Relaxed structures: La3Y12Sc

One point defect at a time was put into La3Y12Sc: Y vacancy (site 1 of 5); La vacancy (site 2 of 2); Sc-on-La antisite (site 2 of 2). The perfect cell has 32 atoms. Its lattice was held, and the atoms relaxed.

La3Y12Sc (P4/mmm), relaxed in r2SCAN:
{"group": "P4/mmm", "cell": {"a": 5.121, "c": 20.46}, "sites": [["La", "1a", 0, 0, 0], ["La", "2g", 0, 0, 0.2521], ["Sc", "1b", 0, 0, 0.5], ["Y", "1c", 0.5, 0.5, 0], ["Y", "1d", 0.5, 0.5, 0.5], ["Y", "2h", 0.5, 0.5, 0.2555], ["Y", "4i", 0, 0.5, 0.1276], ["Y", "4i", 0, 0.5, 0.3827]]}

A neutral Y vacancy (site 1 of 5) in La3Y12Sc (P4/mmm), 32-atom cell, relaxed in r2SCAN:
{"group": "I4/mmm", "cell": {"a": 7.242, "c": 40.92}, "sites": [["La", "4c", 0, 0.5, 0], ["La", "8g", 0, 0.5, 0.1239], ["Sc", "4d", 0, 0.5, 0.25], ["Y", "2b", 0, 0, 0.5], ["Y", "4e", 0, 0, 0.1274], ["Y", "4e", 0, 0, 0.2506], ["Y", "4e", 0, 0, 0.3722], ["Y", "16m", 0.2451, 0.2451, 0.4354], ["Y", "16m", 0.2487, 0.2487, 0.1917]]}

A neutral Y vacancy (site 1 of 5) in La3Y12Sc (P4/mmm), 32-atom cell, relaxed in PBEsol:
{"group": "I4/mmm", "cell": {"a": 7.069, "c": 39.912}, "sites": [["La", "4c", 0, 0.5, 0], ["La", "8g", 0, 0.5, 0.1249], ["Sc", "4d", 0, 0.5, 0.25], ["Y", "2b", 0, 0, 0.5], ["Y", "4e", 0, 0, 0.1272], ["Y", "4e", 0, 0, 0.2503], ["Y", "4e", 0, 0, 0.373], ["Y", "16m", 0.2463, 0.2463, 0.436], ["Y", "16m", 0.2494, 0.2494, 0.1908]]}

A neutral La vacancy (site 2 of 2) in La3Y12Sc (P4/mmm), 32-atom cell, relaxed in r2SCAN:
{"group": "I4mm", "cell": {"a": 7.242, "c": 40.92}, "sites": [["La", "2a", 0, 0, 0.3748], ["La", "2a", 0, 0, 0.5021], ["La", "2a", 0, 0, 0.6243], ["La", "2a", 0, 0, 0.8737], ["La", "2a", 0, 0, 0.9981], ["Sc", "2a", 0, 0, 0.249], ["Sc", "2a", 0, 0, 0.7494], ["Y", "4b", 0, 0.5, 0.002], ["Y", "4b", 0, 0.5, 0.1281], ["Y", "4b", 0, 0.5, 0.2482], ["Y", "4b", 0, 0.5, 0.3723], ["Y", "8c", 0.2462, 0.2462, 0.691], ["Y", "8c", 0.2485, 0.2485, 0.5648], ["Y", "8c", 0.2493, 0.2493, 0.3081], ["Y", "8c", 0.2494, 0.2494, 0.4365]]}

A neutral La vacancy (site 2 of 2) in La3Y12Sc (P4/mmm), 32-atom cell, relaxed in PBEsol:
{"group": "I4mm", "cell": {"a": 7.069, "c": 39.912}, "sites": [["La", "2a", 0, 0, 0.374], ["La", "2a", 0, 0, 0.5011], ["La", "2a", 0, 0, 0.6258], ["La", "2a", 0, 0, 0.8738], ["La", "2a", 0, 0, 0.9994], ["Sc", "2a", 0, 0, 0.2494], ["Sc", "2a", 0, 0, 0.7492], ["Y", "4b", 0, 0.5, 0.0017], ["Y", "4b", 0, 0.5, 0.1275], ["Y", "4b", 0, 0.5, 0.2485], ["Y", "4b", 0, 0.5, 0.3727], ["Y", "8c", 0.2469, 0.2469, 0.6902], ["Y", "8c", 0.2481, 0.2481, 0.5643], ["Y", "8c", 0.2495, 0.2495, 0.3089], ["Y", "8c", 0.2499, 0.2499, 0.4368]]}

A neutral Sc-on-La antisite (site 2 of 2) in La3Y12Sc (P4/mmm), 32-atom cell, relaxed in r2SCAN:
{"group": "I4mm", "cell": {"a": 7.242, "c": 40.92}, "sites": [["La", "2a", 0, 0, 0.0004], ["La", "2a", 0, 0, 0.3747], ["La", "2a", 0, 0, 0.5002], ["La", "2a", 0, 0, 0.6245], ["La", "2a", 0, 0, 0.8738], ["Sc", "2a", 0, 0, 0.1278], ["Sc", "2a", 0, 0, 0.2485], ["Sc", "2a", 0, 0, 0.7488], ["Y", "4b", 0, 0.5, 0.0021], ["Y", "4b", 0, 0.5, 0.1278], ["Y", "4b", 0, 0.5, 0.2481], ["Y", "4b", 0, 0.5, 0.372], ["Y", "8c", 0.2452, 0.2452, 0.0663], ["Y", "8c", 0.2473, 0.2473, 0.1891], ["Y", "8c", 0.2498, 0.2498, 0.8078], ["Y", "8c", 0.2499, 0.2499, 0.9371]]}

A neutral Sc-on-La antisite (site 2 of 2) in La3Y12Sc (P4/mmm), 32-atom cell, relaxed in PBEsol:
{"group": "I4mm", "cell": {"a": 7.069, "c": 39.912}, "sites": [["La", "2a", 0, 0, 0.0007], ["La", "2a", 0, 0, 0.3742], ["La", "2a", 0, 0, 0.5003], ["La", "2a", 0, 0, 0.626], ["La", "2a", 0, 0, 0.8736], ["Sc", "2a", 0, 0, 0.127], ["Sc", "2a", 0, 0, 0.2488], ["Sc", "2a", 0, 0, 0.749], ["Y", "4b", 0, 0.5, 0.0016], ["Y", "4b", 0, 0.5, 0.1274], ["Y", "4b", 0, 0.5, 0.2485], ["Y", "4b", 0, 0.5, 0.3725], ["Y", "8c", 0.2463, 0.2463, 0.0655], ["Y", "8c", 0.2475, 0.2475, 0.1889], ["Y", "8c", 0.2496, 0.2496, 0.9371], ["Y", "8c", 0.25, 0.25, 0.8086]]}
